Crystal record: VTaRh6 (P4/mmm)

This crystal was derived from VWRh6 (P4/mmm) by replacing W by Ta.

r2SCAN: meta-GGA DFT (our DFT code), gave the structure
HSE06: hybrid DFT (our DFT code), relaxed for itself

Computing times, on virtual CPUs of a shared AMD EPYC server
Method | k-points | One run
r2SCAN (our DFT code) | 7×7×9 | 54 s on 1 CPU
SCAN+rVV10 (VASP) | 7×7×9 | not given
r2SCAN+SOC (our DFT code) | 7×7×9 | 71 s on 2 CPUs
HSE06 (our DFT code) | 6×6×7 | 76 s on 4 CPUs
HSEsol (our DFT code) | 6×6×7 | 63 s on 4 CPUs
One run is the wall time to compute the 8-atom cell from scratch, at fixed geometry with those k-points, plus any analysis of its bands, orbitals and charges, which differs between methods.

The resistivity is only the part that phonons cause in a perfect, ordered crystal, by the Boltzmann equation with harmonic phonons and no thermal expansion. In tests, half of 74 compounds measured 1.1 to 2 times r2SCAN's value, or 1.2 to 2.1 times PBEsol's, in part from their defects. A quarter measured more, carbides often several times as much, and a few about a third less than was computed. Spin-orbit coupling is left out, and can matter with Ta: in tests with Ta, W, Re, Ir and Pt, leaving it out put the resistivity 4 to 36% low. The mean over directions is the inverse of the mean conductivity, and is near a polycrystal's value. HSE06 tends to make a metal's bands too wide and its moments too large, so a GGA is often nearer to measurement.

The crystal is tetragonal (P4/mmm). Its primitive cell in JSON:
{"lattice_angstrom": [[5.4091, 0.0, 0.0], [0.0, 5.4091, 0.0], [0.0, 0.0, 3.8141]], "species": ["V", "Rh", "Rh", "Rh", "Rh", "Rh", "Rh", "Ta"], "fractional": [[0.0, 0.0, 0.0], [0.0, 0.5, 0.0], [0.5, 0.0, 0.0], [0.2454, 0.2454, 0.5], [0.7546, 0.7546, 0.5], [0.7546, 0.2454, 0.5], [0.2454, 0.7546, 0.5], [0.5, 0.5, 0.0]]}

At 0 K, r2SCAN finds no imaginary vibration in a supercell of 128 atoms.

Method | Formation energy (eV/atom) | Volume per atom (Å³) | Resistivity from phonons at 300 K (mean over directions), in μΩ cm
r2SCAN | −0.522 | 13.95 | 10.3
HSE06 | −0.639 | 13.75 | n/a

It has no band gap in r2SCAN, and the states at the Fermi level are mainly Rh d. It has none in HSE06 or HSEsol either.